Relaxed structures: Hf3ZrO8

In Hf3ZrO8, every Zr atom was replaced by Ti, Ge, Nb or Sn. Each began in the structure of Hf3ZrO8, and the atoms and the lattice relaxed within its symmetry.

Hf3ZrO8 (Cmmm), unstable to distortion according to a learned potential, relaxed in r2SCAN:
{"group": "Cmmm", "cell": {"a": 7.165, "b": 10.132, "c": 3.582}, "sites": [["Hf", "2c", 0, 0.5, 0.5], ["Hf", "4e", 0.25, 0.25, 0], ["O", "4i", 0, 0.1259, 0], ["O", "4i", 0, 0.3752, 0], ["O", "8q", 0.2489, 0.3746, 0.5], ["Zr", "2d", 0, 0, 0.5]]}

Hf3ZrO8 (Cmmm), unstable to distortion according to a learned potential, relaxed in PBEsol:
{"group": "Cmmm", "cell": {"a": 7.14, "b": 10.098, "c": 3.57}, "sites": [["Hf", "2c", 0, 0.5, 0.5], ["Hf", "4e", 0.25, 0.25, 0], ["O", "4i", 0, 0.1257, 0], ["O", "4i", 0, 0.3752, 0], ["O", "8q", 0.2491, 0.3747, 0.5], ["Zr", "2d", 0, 0, 0.5]]}

Hf3TiO8 (Cmmm), unstable to distortion according to a learned potential, relaxed in r2SCAN:
{"group": "Cmmm", "cell": {"a": 7.052, "b": 9.997, "c": 3.542}, "sites": [["Hf", "2c", 0, 0.5, 0.5], ["Hf", "4e", 0.25, 0.25, 0], ["O", "4i", 0, 0.1199, 0], ["O", "4i", 0, 0.3742, 0], ["O", "8q", 0.2434, 0.1232, 0.5], ["Ti", "2d", 0, 0, 0.5]]}

Hf3TiO8 (Cmmm), unstable to distortion according to a learned potential, relaxed in PBEsol:
{"group": "Cmmm", "cell": {"a": 7.029, "b": 9.966, "c": 3.532}, "sites": [["Hf", "2c", 0, 0.5, 0.5], ["Hf", "4e", 0.25, 0.25, 0], ["O", "4i", 0, 0.1197, 0], ["O", "4i", 0, 0.3742, 0], ["O", "8q", 0.2431, 0.1232, 0.5], ["Ti", "2d", 0, 0, 0.5]]}

Hf3GeO8 (Cmmm), unstable to distortion according to a learned potential, relaxed in r2SCAN:
{"group": "Cmmm", "cell": {"a": 7.07, "b": 9.993, "c": 3.524}, "sites": [["Ge", "2d", 0, 0, 0.5], ["Hf", "2c", 0, 0.5, 0.5], ["Hf", "4e", 0.25, 0.25, 0], ["O", "4i", 0, 0.1186, 0], ["O", "4i", 0, 0.3734, 0], ["O", "8q", 0.2409, 0.1224, 0.5]]}

Hf3GeO8 (Cmmm), unstable to distortion according to a learned potential, relaxed in PBEsol:
{"group": "Cmmm", "cell": {"a": 7.079, "b": 9.98, "c": 3.51}, "sites": [["Ge", "2d", 0, 0, 0.5], ["Hf", "2c", 0, 0.5, 0.5], ["Hf", "4e", 0.25, 0.25, 0], ["O", "4i", 0, 0.1189, 0], ["O", "4i", 0, 0.3731, 0], ["O", "8q", 0.2419, 0.1225, 0.5]]}

Hf3NbO8 (Cmmm), unstable to distortion according to a learned potential, relaxed in r2SCAN:
{"group": "Cmmm", "cell": {"a": 7.14, "b": 10.064, "c": 3.562}, "sites": [["Hf", "2c", 0, 0.5, 0.5], ["Hf", "4e", 0.25, 0.25, 0], ["Nb", "2d", 0, 0, 0.5], ["O", "4i", 0, 0.1225, 0], ["O", "4i", 0, 0.3742, 0], ["O", "8q", 0.2485, 0.1245, 0.5]]}

Hf3NbO8 (Cmmm), unstable to distortion according to a learned potential, relaxed in PBEsol:
{"group": "Cmmm", "cell": {"a": 7.111, "b": 10.026, "c": 3.553}, "sites": [["Hf", "2c", 0, 0.5, 0.5], ["Hf", "4e", 0.25, 0.25, 0], ["Nb", "2d", 0, 0, 0.5], ["O", "4i", 0, 0.122, 0], ["O", "4i", 0, 0.3741, 0], ["O", "8q", 0.248, 0.1244, 0.5]]}

Hf3SnO8 (Cmmm), unstable to distortion according to a learned potential, relaxed in r2SCAN:
{"group": "Cmmm", "cell": {"a": 7.197, "b": 10.126, "c": 3.561}, "sites": [["Hf", "2c", 0, 0.5, 0.5], ["Hf", "4e", 0.25, 0.25, 0], ["O", "4i", 0, 0.1246, 0], ["O", "4i", 0, 0.3741, 0], ["O", "8q", 0.2495, 0.1247, 0.5], ["Sn", "2d", 0, 0, 0.5]]}

Hf3SnO8 (Cmmm), unstable to distortion according to a learned potential, relaxed in PBEsol:
{"group": "Cmmm", "cell": {"a": 7.196, "b": 10.111, "c": 3.551}, "sites": [["Hf", "2c", 0, 0.5, 0.5], ["Hf", "4e", 0.25, 0.25, 0], ["O", "4i", 0, 0.1252, 0], ["O", "4i", 0, 0.374, 0], ["O", "8q", 0.2498, 0.3752, 0.5], ["Sn", "2d", 0, 0, 0.5]]}

Hf3TiO8 (Cmmm), held on the lattice of Hf3ZrO8, relaxed in r2SCAN:
{"group": "Cmmm", "cell": {"a": 7.165, "b": 10.132, "c": 3.582}, "sites": [["Hf", "2c", 0, 0.5, 0.5], ["Hf", "4e", 0.25, 0.25, 0], ["O", "4i", 0, 0.1204, 0], ["O", "4i", 0, 0.374, 0], ["O", "8q", 0.244, 0.1233, 0.5], ["Ti", "2d", 0, 0, 0.5]]}

Hf3TiO8 (Cmmm), held on the lattice of Hf3ZrO8, relaxed in PBEsol:
{"group": "Cmmm", "cell": {"a": 7.14, "b": 10.098, "c": 3.57}, "sites": [["Hf", "2c", 0, 0.5, 0.5], ["Hf", "4e", 0.25, 0.25, 0], ["O", "4i", 0, 0.1202, 0], ["O", "4i", 0, 0.374, 0], ["O", "8q", 0.2437, 0.1232, 0.5], ["Ti", "2d", 0, 0, 0.5]]}
